Relaxed structures: CaMnF6

One point defect at a time was put into CaMnF6: Mn-on-Ca antisite; Mn interstitial. The perfect cell has 32 atoms. Its lattice was held, and the atoms relaxed.

CaMnF6 (R-3), spin-polarized, relaxed in PBEsol:
{"group": "R-3", "cell": {"a": 5.391, "c": 14.028}, "sites": [["Ca", "3a", 0, 0, 0], ["F", "18f", 0.0408, 0.2915, 0.5744], ["Mn", "3b", 0, 0, 0.5]]}

A neutral Mn-on-Ca antisite in CaMnF6 (R-3), 32-atom cell, spin-polarized, relaxed in PBEsol:
{"group": "R-3", "cell": {"a": 10.782, "c": 14.028}, "sites": [["Ca", "9e", 0, 0.5, 0], ["F", "18f", 0.0039, 0.2893, 0.219], ["F", "18f", 0.0194, 0.145, 0.4251], ["F", "18f", 0.0349, 0.2253, 0.7455], ["F", "18f", 0.0778, 0.9047, 0.9168], ["Mn", "3a", 0, 0, 0], ["Mn", "3b", 0, 0, 0.5], ["Mn", "9d", 0, 0.5, 0.5]]}

A neutral Mn-on-Ca antisite in CaMnF6 (R-3), 32-atom cell, spin-polarized, relaxed in r2SCAN:
{"group": "R-3", "cell": {"a": 10.389, "c": 14.208}, "sites": [["Ca", "9e", 0, 0.5, 0], ["F", "18f", 0.0033, 0.6923, 0.7745], ["F", "18f", 0.0039, 0.143, 0.4256], ["F", "18f", 0.0301, 0.2021, 0.7528], ["F", "18f", 0.0513, 0.8722, 0.9161], ["Mn", "3a", 0, 0, 0], ["Mn", "3b", 0, 0, 0.5], ["Mn", "9d", 0, 0.5, 0.5]]}

A neutral Mn interstitial in CaMnF6 (R-3), 32-atom cell, spin-polarized, relaxed in PBEsol:
33
Lattice="-5.3911 3.1125 -4.6759 5.3911 3.1125 -4.6759 0 -6.2251 -4.6759" pbc="T T T"
Mn -2.592 -1.493 -11.671
F 1.262 -1.67 -10.703
F 0.887 2.061 -10.613
F -1.863 -0.208 -10.547
Ca 0.15 -3.018 -9.29
Ca 5.333 -2.963 -9.29
Ca 2.689 1.496 -9.292
F -3.552 -3.428 -8.112
F 1.914 -3.353 -8.096
F 4.72 -1.275 -8.103
F 1.516 0.132 -8.101
F 2.146 3.37 -8.111
F -0.663 -1.324 -8.029
F -3.739 0.437 -7.961
F -1.129 4.823 -8.041
F -1.13 1.281 -7.944
Mn -2.665 -4.608 -7.071
Mn -0.009 -0.003 -6.993
Mn -2.672 1.619 -6.535
F -2.083 -3.252 -6.03
F 3.611 3.547 -6.03
F 1.34 -4.793 -5.93
F 0.74 -1.268 -5.87
F 3.912 0.1 -5.872
F 0.561 1.357 -5.932
F -1.723 0.007 -5.843
F -4.538 1.604 -5.841
F -1.731 3.258 -5.849
Ca 2.722 -1.501 -5.004
F -0.831 -1.765 -3.358
F -1.2 1.795 -3.438
F 2.239 -0.005 -3.266
Mn -0.011 -2.994 -2.323

A neutral Mn interstitial in CaMnF6 (R-3), 32-atom cell, spin-polarized, relaxed in r2SCAN:
33
Lattice="-5.1943 2.9989 -4.736 5.1943 2.9989 -4.736 0 -5.9979 -4.736" pbc="T T T"
Mn -2.339 -1.362 -11.794
F 1.177 -1.487 -10.89
F -1.514 -0.115 -10.678
F 0.659 1.964 -10.727
Ca 0.285 -2.956 -9.422
Ca 2.472 1.345 -9.422
F -3.344 -3.186 -8.256
F 1.942 3.248 -8.254
F 2.058 -3.095 -8.188
F 4.282 -1.123 -8.214
F 1.461 -0.137 -8.21
F -0.773 -1.411 -8.119
F -0.906 4.61 -8.138
F -3.651 0.369 -8.043
F -1.032 1.214 -8.004
Mn -0.024 -0.17 -7.058
Mn 5.036 0.202 -7.067
Mn -2.589 1.558 -6.624
F -1.873 -3.148 -6.156
F 3.407 3.32 -6.153
F 1.387 -4.43 -5.977
F 0.644 -1.49 -5.956
F 0.657 1.144 -5.986
F -1.691 -0.057 -5.912
F 3.553 0.283 -5.942
F -4.423 1.617 -5.897
F -1.574 3.16 -5.928
Ca 2.62 -1.454 -5.018
Ca -0.067 -5.695 -4.679
F -1.08 1.615 -3.521
F -0.863 -1.526 -3.395
F 2.142 0.038 -3.261
Mn -2.558 1.559 -2.483
